Relaxed structures: NbWMoS6

Sheets with different numbers of layers were taken from layered NbWMoS6, stacked as in the bulk. Each sheet stands free in vacuum, and its atoms and in-plane lattice relaxed.

A sheet of NbWMoS6 (Cm), 1 layer, relaxed in PBE+D3(BJ) (GPAW):
9
Lattice="8.5243 -0.0018 0 -0.6087 3.1652 0 0 0 16.1414" pbc="T T F"
S 1.781 0.342 6.499
S 7.315 1.407 6.519
S 4.306 2.469 6.521
W 5.517 1.061 8.069
Nb 2.404 2.103 8.069
Mo 7.898 3.16 8.069
S 1.781 0.342 9.64
S 7.315 1.407 9.619
S 4.306 2.469 9.618

A sheet of NbWMoS6 (Cm), 2 layers, relaxed in PBE+D3(BJ) (GPAW):
18
Lattice="8.5117 -0.0009 0 -0.6075 3.159 0 0 0 22.0181" pbc="T T F"
S 1.779 0.342 6.479
S 7.309 1.406 6.507
S 4.305 2.466 6.505
W 5.514 1.06 8.062
Nb 2.405 2.1 8.058
Mo 7.891 3.156 8.063
S 1.787 0.344 9.623
S 7.307 1.405 9.607
S 4.3 2.465 9.601
S 3.688 0.709 12.412
S 0.573 1.748 12.394
S 6.093 2.81 12.407
Nb 1.8 0.346 13.963
Mo 7.284 1.401 13.953
W 4.298 2.464 13.952
S 3.7 0.712 15.509
S 0.564 1.746 15.536
S 6.093 2.81 15.506
